Relaxed structures: HfCu

In HfCu, every Cu atom was replaced by Mn or Au. Each began in the structure of HfCu, and the atoms and the lattice relaxed within its symmetry.

HfCu (Pm-3m), relaxed in PBEsol (GPAW):
{"group": "Pm-3m", "cell": {"a": 3.2}, "sites": [["Cu", "1b", 0.5, 0.5, 0.5], ["Hf", "1a", 0, 0, 0]]}

HfAu (Pm-3m), held on the lattice of HfCu, relaxed in PBEsol (GPAW):
{"group": "Pm-3m", "cell": {"a": 3.2}, "sites": [["Au", "1b", 0.5, 0.5, 0.5], ["Hf", "1a", 0, 0, 0]]}
